Tetragonal Au2CuGa from first principles

This crystal was modelled from Pt2CuGa (P4/mmm) by replacing Pt by Au.

Our DFT code relaxed the cell in r2SCAN, with our DFT code's soft PAW datasets, plane waves to 500 eV, Gaussian smearing of 0.1 eV. A copy was also relaxed with the hybrid HSE06 (our DFT code), PBEsol (our DFT code) and the machine-learned potential PET-OMat-S.

Computing times, on virtual CPUs of a shared AMD EPYC server
Method | k-points | One run
r2SCAN (our DFT code) | 10×10×11 | 42 s on 1 CPU
r2SCAN (GPAW) | 10×10×11 | not given
PBEsol (our DFT code) | 10×10×11 | 26 s on 1 CPU
mBEEF (VASP) | 10×10×11 | not given
r2SCAN (our DFT code, second run) | 10×10×11 | 1.9 min on 1 CPU
HSE06 (our DFT code) | 8×8×9 | 48 s on 4 CPUs
PET-OMat-S | n/a | under 1 s on 1 CPU
One run is the wall time to compute the 4-atom cell from scratch, at fixed geometry with those k-points, plus any analysis of its bands, orbitals and charges, which differs between methods.

A machine-learned potential finds that this structure, once disturbed, distorts and gains at least 15 meV per atom. The Fermi velocity is from interpolated bands, which at times puts it 10 to 20% too low. HSE06 tends to make a metal's bands too wide and its moments too large, so a GGA is often nearer to measurement. The density of states is a broadened average over interpolated bands, and can be 20% or more from the value at the Fermi level itself.

data_Au2CuGa
_symmetry_space_group_name_H-M 'P4/mmm'
_symmetry_Int_Tables_number 123
_cell_length_a 4.244
_cell_length_b 4.244
_cell_length_c 3.433
_cell_angle_alpha 90
_cell_angle_beta 90
_cell_angle_gamma 90
loop_
_atom_site_label
_atom_site_fract_x
_atom_site_fract_y
_atom_site_fract_z
Cu1 0 0 0
Ga1 0.5 0.5 0
Au1 0 0.5 0.5

Property | r2SCAN | HSE06 | PBEsol | PET-OMat-S
Formation energy (eV/atom) | −0.084 | −0.141 | −0.119 | −0.110
Volume per atom (Å³) | 15.46 | 15.63 | 15.16 | 15.95
Bulk modulus (GPa) | n/a | 130 | 150 | 112
Density of states at E_F (states/eV per atom) | 0.27 | 0.22 | 0.29 | n/a
Shear modulus (GPa) | n/a | n/a | 23 | 18
Debye temperature from elasticity (K) | n/a | n/a | 171 | 154
Highest phonon at Γ (cm⁻¹) | n/a | 163 | 168 | 156
Mean Fermi velocity (10⁵ m/s) | 11.4 | 13.6 | 10.7 | n/a

It has no band gap in r2SCAN. It has none in HSE06 either.

At 0 K, PBEsol finds no imaginary vibration at the zone centre, though PET-OMat-S finds it unstable, with imaginary vibration in a supercell of 64 atoms (down to 44i cm⁻¹).